Orthorhombic C3Ge3Si4 from first principles

This crystal was built from Sn3Ge3Si4 (Imm2; itself made from Si by substitution) by replacing Sn by C.

Method
We optimised the atoms and lattice with plane-wave PBE in VASP, keeping the symmetry.

Computing times, on virtual CPUs of a shared server
Method | k-points | One run
PBE (VASP) | 9×9×9 | 3 min on 2 CPUs
r2SCAN (VASP) | 9×9×9 | 3.8 min on 2 CPUs
One run is the wall time to compute the 10-atom cell from scratch, at fixed geometry with those k-points, plus any analysis of its bands, orbitals and charges, which differs between methods.

An atom moved by 0.9 Å as the cell relaxed, so its bonds may not be those that it was built with. A machine-learned potential finds that this structure, once disturbed, distorts and gains at least 219 meV per atom. The density of states is a broadened average over interpolated bands, and can be 20% or more from the value at the Fermi level itself. The formation energy's elemental references include diamond-cubic C.

Properties
Property | PBE
Formation energy (eV/atom) | 0.641
Volume per atom (Å³) | 15.33
Density of states at E_F (states/eV per atom) | 0.20

It has no band gap in PBE. The machine-learned potential MACE-MPA-0 has no result, as it relaxes the crystal to another structure.

Stability
In PBE it is unstable against its elements.

Structure
data_C3Ge3Si4
_symmetry_space_group_name_H-M 'Imm2'
_symmetry_Int_Tables_number 44
_cell_length_a 3.416
_cell_length_b 3.5
_cell_length_c 25.65
_cell_angle_alpha 90
_cell_angle_beta 90
_cell_angle_gamma 90
loop_
_atom_site_label
_atom_site_fract_x
_atom_site_fract_y
_atom_site_fract_z
Si1 0 0 0.1099
Si2 0 0.5 0.3517
Si3 0.5 0 0.4294
Si4 0.5 0 0.0519
Ge1 0 0.5 0.1712
Ge2 0 0 0.2903
Ge3 0 0 0.4928
C1 0.5 0 0.2478
C2 0 0 0.7138
C3 0 0 0.8913